Relaxed structures: Al3BP2As2

In Al3BP2As2, every B atom was replaced by Ga or In. Each began in the structure of Al3BP2As2, and the atoms and the lattice relaxed within its symmetry.

Al3BP2As2 (Pmm2), relaxed in LDA (GPAW):
{"group": "Pmm2", "cell": {"a": 3.703, "b": 3.726, "c": 10.905}, "sites": [["Al", "1a", 0, 0, 0.5156], ["Al", "1a", 0, 0, 0.9836], ["Al", "1d", 0.5, 0.5, 0.2409], ["As", "1b", 0, 0.5, 0.3791], ["As", "1c", 0.5, 0, 0.6556], ["B", "1d", 0.5, 0.5, 0.7589], ["P", "1b", 0, 0.5, 0.8535], ["P", "1c", 0.5, 0, 0.1128]]}

Al3InP2As2 (Pmm2), relaxed in PBEsol (VASP):
{"group": "Pmm2", "cell": {"a": 4.006, "b": 4.018, "c": 11.343}, "sites": [["Al", "1a", 0, 0, 0.5087], ["Al", "1a", 0, 0, 0.9911], ["Al", "1d", 0.5, 0.5, 0.7592], ["As", "1b", 0, 0.5, 0.3855], ["As", "1c", 0.5, 0, 0.6342], ["In", "1d", 0.5, 0.5, 0.2405], ["P", "1b", 0, 0.5, 0.8755], ["P", "1c", 0.5, 0, 0.1052]]}

Al3InP2As2 (Pmm2), relaxed in LDA (GPAW):
{"group": "Pmm2", "cell": {"a": 3.975, "b": 3.987, "c": 11.246}, "sites": [["Al", "1a", 0, 0, 0.5082], ["Al", "1a", 0, 0, 0.9916], ["Al", "1d", 0.5, 0.5, 0.7589], ["As", "1b", 0, 0.5, 0.385], ["As", "1c", 0.5, 0, 0.6338], ["In", "1d", 0.5, 0.5, 0.2409], ["P", "1b", 0, 0.5, 0.8755], ["P", "1c", 0.5, 0, 0.1061]]}
